Relaxed structures: HfTi2Pt4Sb4

In HfTi2Pt4Sb4, one Ti atom in 8 was replaced by Zr, Nb or Ta. All runs used one cell of 44 atoms, in which the atoms and the lattice relaxed.

HfTi2Pt4Sb4 (I-42m), relaxed in r2SCAN+D3(BJ)-ATM:
{"group": "I-42m", "cell": {"a": 6.249, "c": 12.225}, "sites": [["Hf", "2a", 0, 0, 0], ["Pt", "8i", 0.2366, 0.2366, 0.1334], ["Sb", "4c", 0, 0.5, 0], ["Sb", "4e", 0, 0, 0.2663], ["Ti", "4d", 0, 0.5, 0.25]]}

Zr substituting for Ti in HfTi2Pt4Sb4 (I-42m), 1 in 8, relaxed in r2SCAN:
{"group": "I-4", "cell": {"a": 8.883, "c": 24.604}, "sites": [["Hf", "8g", 0.2493, 0.2506, 0.3754], ["Pt", "8g", 0.0138, 0.2504, 0.3084], ["Pt", "8g", 0.0138, 0.7507, 0.5581], ["Pt", "8g", 0.0139, 0.7487, 0.0576], ["Pt", "8g", 0.0142, 0.2435, 0.8096], ["Sb", "4e", 0, 0, 0.1233], ["Sb", "4e", 0, 0, 0.3749], ["Sb", "4f", 0, 0.5, 0.1248], ["Sb", "4f", 0, 0.5, 0.6238], ["Sb", "8g", 0.2483, 0.2509, 0.242], ["Sb", "8g", 0.2496, 0.7502, 0.4918], ["Ti", "2a", 0, 0, 0], ["Ti", "2b", 0, 0, 0.5], ["Ti", "2c", 0, 0.5, 0.25], ["Ti", "4e", 0, 0, 0.2497], ["Ti", "4f", 0, 0.5, 0.5002], ["Zr", "2d", 0, 0.5, 0.75]]}

Zr substituting for Ti in HfTi2Pt4Sb4 (I-42m), 1 in 8, relaxed in PBEsol:
{"group": "I-4", "cell": {"a": 8.837, "c": 24.457}, "sites": [["Hf", "8g", 0.2493, 0.2505, 0.3754], ["Pt", "8g", 0.0135, 0.7507, 0.5583], ["Pt", "8g", 0.0135, 0.2503, 0.3086], ["Pt", "8g", 0.0136, 0.7488, 0.0579], ["Pt", "8g", 0.0136, 0.2439, 0.8097], ["Sb", "4e", 0, 0, 0.1233], ["Sb", "4e", 0, 0, 0.3749], ["Sb", "4f", 0, 0.5, 0.1248], ["Sb", "4f", 0, 0.5, 0.6238], ["Sb", "8g", 0.2485, 0.2509, 0.242], ["Sb", "8g", 0.2496, 0.7502, 0.4918], ["Ti", "2a", 0, 0, 0], ["Ti", "2b", 0, 0, 0.5], ["Ti", "2c", 0, 0.5, 0.25], ["Ti", "4e", 0, 0, 0.2498], ["Ti", "4f", 0, 0.5, 0.5002], ["Zr", "2d", 0, 0.5, 0.75]]}

Zr substituting for Ti in HfTi2Pt4Sb4 (I-42m), 1 in 8, relaxed in r2SCAN+D3(BJ)-ATM:
{"group": "I-4", "cell": {"a": 8.856, "c": 24.517}, "sites": [["Hf", "8g", 0.2493, 0.2506, 0.3754], ["Pt", "8g", 0.0136, 0.7507, 0.5581], ["Pt", "8g", 0.0136, 0.2504, 0.3084], ["Pt", "8g", 0.0136, 0.7487, 0.0577], ["Pt", "8g", 0.0138, 0.2435, 0.8097], ["Sb", "4e", 0, 0, 0.1233], ["Sb", "4e", 0, 0, 0.3749], ["Sb", "4f", 0, 0.5, 0.1248], ["Sb", "4f", 0, 0.5, 0.6238], ["Sb", "8g", 0.2484, 0.2509, 0.2419], ["Sb", "8g", 0.2496, 0.7502, 0.4918], ["Ti", "2a", 0, 0, 0], ["Ti", "2b", 0, 0, 0.5], ["Ti", "2c", 0, 0.5, 0.25], ["Ti", "4e", 0, 0, 0.2497], ["Ti", "4f", 0, 0.5, 0.5002], ["Zr", "2d", 0, 0.5, 0.75]]}

Nb substituting for Ti in HfTi2Pt4Sb4 (I-42m), 1 in 8, spin-polarized, relaxed in r2SCAN:
{"group": "I-4", "cell": {"a": 8.871, "c": 24.581}, "sites": [["Hf", "8g", 0.2494, 0.2503, 0.3753], ["Nb", "2d", 0, 0.5, 0.75], ["Pt", "8g", 0.0137, 0.7499, 0.0582], ["Pt", "8g", 0.014, 0.7499, 0.5581], ["Pt", "8g", 0.014, 0.2494, 0.3084], ["Pt", "8g", 0.0143, 0.248, 0.8089], ["Sb", "4e", 0, 0, 0.1247], ["Sb", "4e", 0, 0, 0.3752], ["Sb", "4f", 0, 0.5, 0.1251], ["Sb", "4f", 0, 0.5, 0.6243], ["Sb", "8g", 0.249, 0.2506, 0.2419], ["Sb", "8g", 0.2498, 0.75, 0.9919], ["Ti", "2a", 0, 0, 0], ["Ti", "2b", 0, 0, 0.5], ["Ti", "2c", 0, 0.5, 0.25], ["Ti", "4e", 0, 0, 0.25], ["Ti", "4f", 0, 0.5, 0.0003]]}

Nb substituting for Ti in HfTi2Pt4Sb4 (I-42m), 1 in 8, spin-polarized, relaxed in PBEsol:
{"group": "I-4", "cell": {"a": 8.828, "c": 24.427}, "sites": [["Hf", "8g", 0.2497, 0.2503, 0.3752], ["Nb", "2d", 0, 0.5, 0.75], ["Pt", "8g", 0.0136, 0.7501, 0.0585], ["Pt", "8g", 0.0139, 0.2492, 0.8087], ["Pt", "8g", 0.014, 0.75, 0.5584], ["Pt", "8g", 0.0141, 0.2495, 0.3086], ["Sb", "4e", 0, 0, 0.1249], ["Sb", "4e", 0, 0, 0.3752], ["Sb", "4f", 0, 0.5, 0.125], ["Sb", "4f", 0, 0.5, 0.6242], ["Sb", "8g", 0.2488, 0.2512, 0.2417], ["Sb", "8g", 0.2497, 0.7499, 0.9917], ["Ti", "2a", 0, 0, 0], ["Ti", "2b", 0, 0, 0.5], ["Ti", "2c", 0, 0.5, 0.25], ["Ti", "4e", 0, 0, 0.25], ["Ti", "4f", 0, 0.5, 0.0003]]}

Nb substituting for Ti in HfTi2Pt4Sb4 (I-42m), 1 in 8, spin-polarized, relaxed in r2SCAN+D3(BJ)-ATM:
{"group": "I-4", "cell": {"a": 8.843, "c": 24.494}, "sites": [["Hf", "8g", 0.2494, 0.2502, 0.3753], ["Nb", "2d", 0, 0.5, 0.75], ["Pt", "8g", 0.0134, 0.7499, 0.0583], ["Pt", "8g", 0.0136, 0.2494, 0.3085], ["Pt", "8g", 0.0136, 0.7499, 0.5582], ["Pt", "8g", 0.014, 0.2479, 0.809], ["Sb", "4e", 0, 0, 0.1246], ["Sb", "4e", 0, 0, 0.3752], ["Sb", "4f", 0, 0.5, 0.1251], ["Sb", "4f", 0, 0.5, 0.6243], ["Sb", "8g", 0.249, 0.2506, 0.2418], ["Sb", "8g", 0.2499, 0.75, 0.9918], ["Ti", "2a", 0, 0, 0], ["Ti", "2b", 0, 0, 0.5], ["Ti", "2c", 0, 0.5, 0.25], ["Ti", "4e", 0, 0, 0.25], ["Ti", "4f", 0, 0.5, 0.0003]]}

Ta substituting for Ti in HfTi2Pt4Sb4 (I-42m), 1 in 8, spin-polarized, relaxed in r2SCAN:
{"group": "I-4", "cell": {"a": 8.873, "c": 24.572}, "sites": [["Hf", "8g", 0.2497, 0.7497, 0.1247], ["Pt", "8g", 0.014, 0.7503, 0.0586], ["Pt", "8g", 0.0142, 0.2515, 0.808], ["Pt", "8g", 0.0145, 0.7501, 0.5582], ["Pt", "8g", 0.0147, 0.2496, 0.3085], ["Sb", "4e", 0, 0, 0.1253], ["Sb", "4e", 0, 0, 0.3752], ["Sb", "4f", 0, 0.5, 0.125], ["Sb", "4f", 0, 0.5, 0.624], ["Sb", "8g", 0.2481, 0.2517, 0.2415], ["Sb", "8g", 0.2496, 0.75, 0.9916], ["Ta", "2d", 0, 0.5, 0.75], ["Ti", "2a", 0, 0, 0], ["Ti", "2b", 0, 0, 0.5], ["Ti", "2c", 0, 0.5, 0.25], ["Ti", "4e", 0, 0, 0.2501], ["Ti", "4f", 0, 0.5, 0.0005]]}

Ta substituting for Ti in HfTi2Pt4Sb4 (I-42m), 1 in 8, spin-polarized, relaxed in PBEsol:
{"group": "I-4", "cell": {"a": 8.831, "c": 24.415}, "sites": [["Hf", "8g", 0.2497, 0.7498, 0.1248], ["Pt", "8g", 0.0136, 0.7504, 0.0586], ["Pt", "8g", 0.0138, 0.2512, 0.8082], ["Pt", "8g", 0.014, 0.7501, 0.5584], ["Pt", "8g", 0.0143, 0.2496, 0.3087], ["Sb", "4e", 0, 0, 0.1252], ["Sb", "4e", 0, 0, 0.3752], ["Sb", "4f", 0, 0.5, 0.125], ["Sb", "4f", 0, 0.5, 0.6239], ["Sb", "8g", 0.2481, 0.2518, 0.2416], ["Sb", "8g", 0.2496, 0.75, 0.9917], ["Ta", "2d", 0, 0.5, 0.75], ["Ti", "2a", 0, 0, 0], ["Ti", "2b", 0, 0, 0.5], ["Ti", "2c", 0, 0.5, 0.25], ["Ti", "4e", 0, 0, 0.2501], ["Ti", "4f", 0, 0.5, 0.0005]]}

Ta substituting for Ti in HfTi2Pt4Sb4 (I-42m), 1 in 8, spin-polarized, relaxed in r2SCAN+D3(BJ)-ATM:
{"group": "I-4", "cell": {"a": 8.847, "c": 24.484}, "sites": [["Hf", "8g", 0.2497, 0.7498, 0.1247], ["Pt", "8g", 0.0138, 0.7503, 0.0586], ["Pt", "8g", 0.0139, 0.2512, 0.8081], ["Pt", "8g", 0.0142, 0.75, 0.5583], ["Pt", "8g", 0.0145, 0.2495, 0.3086], ["Sb", "4e", 0, 0, 0.1252], ["Sb", "4e", 0, 0, 0.3752], ["Sb", "4f", 0, 0.5, 0.125], ["Sb", "4f", 0, 0.5, 0.624], ["Sb", "8g", 0.2482, 0.2517, 0.2414], ["Sb", "8g", 0.2497, 0.75, 0.9916], ["Ta", "2d", 0, 0.5, 0.75], ["Ti", "2a", 0, 0, 0], ["Ti", "2b", 0, 0, 0.5], ["Ti", "2c", 0, 0.5, 0.25], ["Ti", "4e", 0, 0, 0.2501], ["Ti", "4f", 0, 0.5, 0.0005]]}
